Relaxed structures: ScCr2AlO6

In ScCr2AlO6, every Sc atom was replaced by Y, Sb, La or Lu. Each began in the structure of ScCr2AlO6, and the atoms and the lattice relaxed within its symmetry.

ScCr2AlO6 (R3), spin-polarized, relaxed in HSE06:
{"group": "R3", "cell": {"a": 5.008, "c": 13.561}, "sites": [["Al", "3a", 0, 0, 0.508], ["Cr", "3a", 0, 0, 0.2045], ["Cr", "3a", 0, 0, 0.7085], ["O", "9b", 0.0081, 0.3189, 0.1123], ["O", "9b", 0.0512, 0.6831, 0.2728], ["Sc", "3a", 0, 0, 0.9996]]}

ScCr2AlO6 (R3), spin-polarized, relaxed in r2SCAN+rVV10:
{"group": "R3", "cell": {"a": 5.006, "c": 13.548}, "sites": [["Al", "3a", 0, 0, 0.5081], ["Cr", "3a", 0, 0, 0.2047], ["Cr", "3a", 0, 0, 0.709], ["O", "9b", 0.0089, 0.3202, 0.1122], ["O", "9b", 0.0511, 0.6833, 0.2725], ["Sc", "3a", 0, 0, 0.9997]]}

ScCr2AlO6 (R3), spin-polarized, relaxed in HSEsol:
{"group": "R3", "cell": {"a": 4.974, "c": 13.449}, "sites": [["Al", "3a", 0, 0, 0.5079], ["Cr", "3a", 0, 0, 0.2045], ["Cr", "3a", 0, 0, 0.7085], ["O", "9b", 0.0071, 0.3182, 0.1123], ["O", "9b", 0.0519, 0.6843, 0.2729], ["Sc", "3a", 0, 0, 0.9995]]}

YCr2AlO6 (R3), spin-polarized, relaxed in PBEsol:
{"group": "R3", "cell": {"a": 5.115, "c": 13.558}, "sites": [["Al", "3a", 0, 0, 0.5088], ["Cr", "3a", 0, 0, 0.2034], ["Cr", "3a", 0, 0, 0.7111], ["O", "9b", 0.0145, 0.3456, 0.782], ["O", "9b", 0.0819, 0.7189, 0.2732], ["Y", "3a", 0, 0, 0.9871]]}

YCr2AlO6 (R3), spin-polarized, relaxed in r2SCAN:
{"group": "R3", "cell": {"a": 5.134, "c": 13.626}, "sites": [["Al", "3a", 0, 0, 0.4909], ["Cr", "3a", 0, 0, 0.2891], ["Cr", "3a", 0, 0, 0.797], ["O", "9b", 0.0005, 0.3216, 0.8844], ["O", "9b", 0.0305, 0.6153, 0.0601], ["Y", "3a", 0, 0, 0.0135]]}

YCr2AlO6 (R3), spin-polarized, relaxed in r2SCAN+rVV10:
{"group": "R3", "cell": {"a": 5.126, "c": 13.57}, "sites": [["Al", "3a", 0, 0, 0.4911], ["Cr", "3a", 0, 0, 0.2889], ["Cr", "3a", 0, 0, 0.797], ["O", "9b", 0.0007, 0.3217, 0.8844], ["O", "9b", 0.0302, 0.6145, 0.0599], ["Y", "3a", 0, 0, 0.0141]]}

YCr2AlO6 (R3), spin-polarized, relaxed in HSEsol:
{"group": "R3", "cell": {"a": 5.09, "c": 13.474}, "sites": [["Al", "3a", 0, 0, 0.4913], ["Cr", "3a", 0, 0, 0.2896], ["Cr", "3a", 0, 0, 0.7972], ["O", "9b", 0.0026, 0.3215, 0.8844], ["O", "9b", 0.0299, 0.614, 0.0596], ["Y", "3a", 0, 0, 0.0141]]}

SbCr2AlO6 (R3), spin-polarized, relaxed in PBEsol:
{"group": "R3", "cell": {"a": 5.147, "c": 13.619}, "sites": [["Al", "3a", 0, 0, 0.4916], ["Cr", "3a", 0, 0, 0.2887], ["Cr", "3a", 0, 0, 0.7973], ["O", "9b", 0.0027, 0.3236, 0.8842], ["O", "9b", 0.0287, 0.6086, 0.0604], ["Sb", "3a", 0, 0, 0.0126]]}

SbCr2AlO6 (R3), spin-polarized, relaxed in r2SCAN:
{"group": "R3", "cell": {"a": 5.158, "c": 13.709}, "sites": [["Al", "3a", 0, 0, 0.4911], ["Cr", "3a", 0, 0, 0.2888], ["Cr", "3a", 0, 0, 0.7981], ["O", "9b", 0.0008, 0.3251, 0.8837], ["O", "9b", 0.0297, 0.6115, 0.0605], ["Sb", "3a", 0, 0, 0.0135]]}

SbCr2AlO6 (R3), spin-polarized, relaxed in r2SCAN+rVV10:
{"group": "R3", "cell": {"a": 5.15, "c": 13.646}, "sites": [["Al", "3a", 0, 0, 0.5087], ["Cr", "3a", 0, 0, 0.202], ["Cr", "3a", 0, 0, 0.7113], ["O", "9b", 0.0094, 0.3418, 0.7829], ["O", "9b", 0.0856, 0.7228, 0.2731], ["Sb", "3a", 0, 0, 0.9859]]}

SbCr2AlO6 (R3), spin-polarized, relaxed in HSEsol:
{"group": "R3", "cell": {"a": 5.117, "c": 13.516}, "sites": [["Al", "3a", 0, 0, 0.5085], ["Cr", "3a", 0, 0, 0.2023], ["Cr", "3a", 0, 0, 0.7106], ["O", "9b", 0.0131, 0.344, 0.7824], ["O", "9b", 0.0877, 0.7252, 0.2737], ["Sb", "3a", 0, 0, 0.9859]]}

LaCr2AlO6 (R3), spin-polarized, not the ground state, relaxed in PBEsol:
{"group": "R3", "cell": {"a": 5.192, "c": 13.616}, "sites": [["Al", "3a", 0, 0, 0.49], ["Cr", "3a", 0, 0, 0.2871], ["Cr", "3a", 0, 0, 0.7991], ["La", "3a", 0, 0, 0.0317], ["O", "9b", 0.0135, 0.3349, 0.8802], ["O", "9b", 0.0252, 0.5799, 0.0586]]}

LaCr2AlO6 (R3), spin-polarized, not the ground state, relaxed in r2SCAN:
{"group": "R3", "cell": {"a": 5.218, "c": 13.708}, "sites": [["Al", "3a", 0, 0, 0.5105], ["Cr", "3a", 0, 0, 0.2005], ["Cr", "3a", 0, 0, 0.7126], ["La", "3a", 0, 0, 0.9672], ["O", "9b", 0.003, 0.3453, 0.4537], ["O", "9b", 0.1112, 0.7519, 0.2746]]}

LaCr2AlO6 (R3), spin-polarized, not the ground state, relaxed in r2SCAN+rVV10:
{"group": "R3", "cell": {"a": 5.206, "c": 13.658}, "sites": [["Al", "3a", 0, 0, 0.5102], ["Cr", "3a", 0, 0, 0.2005], ["Cr", "3a", 0, 0, 0.7126], ["La", "3a", 0, 0, 0.9669], ["O", "9b", 0.0029, 0.3453, 0.4537], ["O", "9b", 0.1118, 0.7529, 0.2749]]}

LaCr2AlO6 (R3), spin-polarized, not the ground state, relaxed in HSEsol:
{"group": "R3", "cell": {"a": 5.171, "c": 13.54}, "sites": [["Al", "3a", 0, 0, 0.49], ["Cr", "3a", 0, 0, 0.288], ["Cr", "3a", 0, 0, 0.7996], ["La", "3a", 0, 0, 0.0341], ["O", "9b", 0.0145, 0.3363, 0.8793], ["O", "9b", 0.0254, 0.5803, 0.0581]]}

LuCr2AlO6 (R3), spin-polarized, relaxed in PBEsol:
{"group": "R3", "cell": {"a": 5.08, "c": 13.598}, "sites": [["Al", "3a", 0, 0, 0.4914], ["Cr", "3a", 0, 0, 0.2898], ["Cr", "3a", 0, 0, 0.796], ["Lu", "3a", 0, 0, 0.007], ["O", "9b", 0.0154, 0.3476, 0.5525], ["O", "9b", 0.0312, 0.6264, 0.0608]]}

LuCr2AlO6 (R3), spin-polarized, relaxed in r2SCAN:
{"group": "R3", "cell": {"a": 5.097, "c": 13.66}, "sites": [["Al", "3a", 0, 0, 0.4911], ["Cr", "3a", 0, 0, 0.2899], ["Cr", "3a", 0, 0, 0.7963], ["Lu", "3a", 0, 0, 0.0072], ["O", "9b", 0.0155, 0.3455, 0.5524], ["O", "9b", 0.0322, 0.628, 0.0608]]}

LuCr2AlO6 (R3), spin-polarized, relaxed in r2SCAN+rVV10:
{"group": "R3", "cell": {"a": 5.087, "c": 13.608}, "sites": [["Al", "3a", 0, 0, 0.5087], ["Cr", "3a", 0, 0, 0.2038], ["Cr", "3a", 0, 0, 0.7102], ["Lu", "3a", 0, 0, 0.9924], ["O", "9b", 0.0031, 0.3211, 0.1143], ["O", "9b", 0.0712, 0.7059, 0.2727]]}

LuCr2AlO6 (R3), spin-polarized, relaxed in HSEsol:
{"group": "R3", "cell": {"a": 5.059, "c": 13.509}, "sites": [["Al", "3a", 0, 0, 0.5085], ["Cr", "3a", 0, 0, 0.2034], ["Cr", "3a", 0, 0, 0.7097], ["Lu", "3a", 0, 0, 0.9915], ["O", "9b", 0.0006, 0.319, 0.1145], ["O", "9b", 0.0735, 0.7087, 0.2731]]}

LuCr2AlO6 (R3), held on the lattice of ScCr2AlO6, spin-polarized, relaxed in HSE06:
{"group": "R3", "cell": {"a": 5.008, "c": 13.56}, "sites": [["Al", "3a", 0, 0, 0.4911], ["Cr", "3a", 0, 0, 0.2902], ["Cr", "3a", 0, 0, 0.7973], ["Lu", "3a", 0, 0, 0.0082], ["O", "9b", 0.0135, 0.3452, 0.5522], ["O", "9b", 0.0301, 0.6231, 0.0603]]}

LuCr2AlO6 (R3), held on the lattice of ScCr2AlO6, spin-polarized, relaxed in PBEsol:
{"group": "R3", "cell": {"a": 4.996, "c": 13.535}, "sites": [["Al", "3a", 0, 0, 0.5087], ["Cr", "3a", 0, 0, 0.2032], ["Cr", "3a", 0, 0, 0.7102], ["Lu", "3a", 0, 0, 0.9928], ["O", "9b", 0.0013, 0.3206, 0.1142], ["O", "9b", 0.0726, 0.7097, 0.2728]]}

LuCr2AlO6 (R3), held on the lattice of ScCr2AlO6, spin-polarized, relaxed in r2SCAN:
{"group": "R3", "cell": {"a": 5.015, "c": 13.588}, "sites": [["Al", "3a", 0, 0, 0.491], ["Cr", "3a", 0, 0, 0.2899], ["Cr", "3a", 0, 0, 0.797], ["Lu", "3a", 0, 0, 0.0074], ["O", "9b", 0.0141, 0.3441, 0.5524], ["O", "9b", 0.0305, 0.6254, 0.0606]]}

LuCr2AlO6 (R3), held on the lattice of ScCr2AlO6, spin-polarized, relaxed in r2SCAN+rVV10:
{"group": "R3", "cell": {"a": 5.006, "c": 13.548}, "sites": [["Al", "3a", 0, 0, 0.5088], ["Cr", "3a", 0, 0, 0.203], ["Cr", "3a", 0, 0, 0.7102], ["Lu", "3a", 0, 0, 0.9923], ["O", "9b", 0.0032, 0.3225, 0.1143], ["O", "9b", 0.0722, 0.7086, 0.2729]]}

LuCr2AlO6 (R3), held on the lattice of ScCr2AlO6, spin-polarized, relaxed in HSEsol:
{"group": "R3", "cell": {"a": 4.974, "c": 13.448}, "sites": [["Al", "3a", 0, 0, 0.5086], ["Cr", "3a", 0, 0, 0.2027], ["Cr", "3a", 0, 0, 0.7097], ["Lu", "3a", 0, 0, 0.9913], ["O", "9b", 0.0008, 0.3206, 0.1145], ["O", "9b", 0.0746, 0.7117, 0.2733]]}
